Relaxed structures: Ag3SI

The crystal structure of Ag3SI was changed from R32 to R3 or Pm-3m. The composition was held, and the atoms and the lattice relaxed within each structure's symmetry.

Ag3SI (R32), unstable to distortion according to a learned potential, relaxed in PBE (VASP):
{"group": "R32", "cell": {"a": 7.13, "c": 8.444}, "sites": [["Ag", "9e", 0, 0.4161, 0.5], ["I", "3b", 0, 0, 0.5], ["S", "3a", 0, 0, 0]]}

Ag3SI (R3), relaxed in PBE (VASP):
{"group": "R3", "cell": {"a": 6.966, "c": 8.586}, "sites": [["Ag", "9b", 0.0543, 0.4563, 0.978], ["I", "3a", 0, 0, 0.9948], ["S", "3a", 0, 0, 0.5352]]}

Ag3SI (Pm-3m), unstable to distortion according to a learned potential, relaxed in PBE (VASP):
{"group": "Pm-3m", "cell": {"a": 4.991}, "sites": [["Ag", "3c", 0, 0.5, 0.5], ["I", "1a", 0, 0, 0], ["S", "1b", 0.5, 0.5, 0.5]]}
